Relaxed structures: CaAl2

In CaAl2, every Ca atom was replaced by Y or La. Each began in the structure of CaAl2, and the atoms and the lattice relaxed within its symmetry.

LaAl2 (Fd-3m), relaxed in PBE (CP2K):
{"group": "Fd-3m", "origin": 2, "cell": {"a": 8.174}, "sites": [["Al", "16d", 0, 0, 0.5], ["La", "8a", 0.125, 0.125, 0.125]]}

YAl2 (Fd-3m), held on the lattice of CaAl2, relaxed in PBEsol (VASP):
{"group": "Fd-3m", "origin": 2, "cell": {"a": 7.949}, "sites": [["Al", "16d", 0, 0, 0.5], ["Y", "8a", 0.125, 0.125, 0.125]]}

YAl2 (Fd-3m), held on the lattice of CaAl2, relaxed in r2SCAN (GPAW):
{"group": "Fd-3m", "origin": 2, "cell": {"a": 7.992}, "sites": [["Al", "16d", 0, 0, 0.5], ["Y", "8a", 0.125, 0.125, 0.125]]}

YAl2 (Fd-3m), held on the lattice of CaAl2, relaxed in PBE (CP2K):
{"group": "Fd-3m", "origin": 2, "cell": {"a": 8.027}, "sites": [["Al", "16d", 0, 0, 0.5], ["Y", "8a", 0.125, 0.125, 0.125]]}
